Computed properties of Co3Ag2Al (C2/m)

The starting structure is that of Ag (Fm-3m), with 1/2 of the Ag replaced by Co and 1/6 of the Ag replaced by Al in one ordered arrangement.

How was it computed?
Structure relaxed by PBEsol in our DFT code. Also run on that structure: r2SCAN (VASP). Relaxed separately: the machine-learned potential PET-OMat-S.

Computing times, on virtual CPUs of a shared AMD EPYC server
Method | k-points | One run
PBEsol (our DFT code) | 13×6×13 | 2.2 min on 1 CPU
r2SCAN (VASP) | 13×6×13 | not given
PET-OMat-S | n/a | under 1 s on 1 CPU
PBEsol+DMFT (w2dynamics) | 14×14×14 | not given
One run is the wall time to compute the 6-atom cell from scratch, at fixed geometry with those k-points, plus any analysis of its bands, orbitals and charges, which differs between methods. DMFT's k-points and times are for primitive cells, which can have fewer atoms, and one run covers its bands and all the iterations of its loop.

Bulk Co3Ag2Al was computed with parallel spins. At its relaxed geometry under PBEsol, the lower of two antiparallel starts ends within 15 meV per magnetic atom, so the true order is left open.

Where are the atoms?
The crystal is monoclinic (C2/m). Its primitive cell in POSCAR format:
Co3Ag2Al
1.0
0 2.7362 0
-1.5954 0 6.9478
4.3292 -1.3681 -0.7579
Al Co Ag
1 3 2
Direct
0 0 0
0 0.5 0
0.661 0.3639 0.3221
0.339 0.6361 0.6779
0.3296 0.1818 0.6591
0.6704 0.8182 0.3409

What does the calculation predict?
Property | PBEsol | PET-OMat-S | r2SCAN
Formation energy (eV/atom) | 0.149 | 0.156 | n/a
Spin moment per atom (μB) | 0.76 | n/a | 0.89
Volume per atom (Å³) | 13.17 | 13.79 | n/a
Bulk modulus (GPa) | 155 | 130 | n/a

It has no band gap in PBEsol, and the states at the Fermi level are mainly Co d. r2SCAN in our DFT code has no result, as it relaxes the crystal to another structure. The hybrid HSE12s in our DFT code has no result, as it relaxes the parent to another structure. Dynamical mean-field theory (PBEsol+DMFT in w2dynamics; U = 7.3 eV and J = 0.88 eV on Co d) describes the paramagnet at 600 K. Such results depend on U and J. The paramagnet is a metal whose quasiparticles are damped, so its mass enhancement is rough. It has a mass enhancement of 2.8 and unscreened d moments of up to 1.1 μB.

What is known of its stability?
At 0 K, PBEsol finds no imaginary vibration at the zone centre. In PBEsol it is unstable against its elements.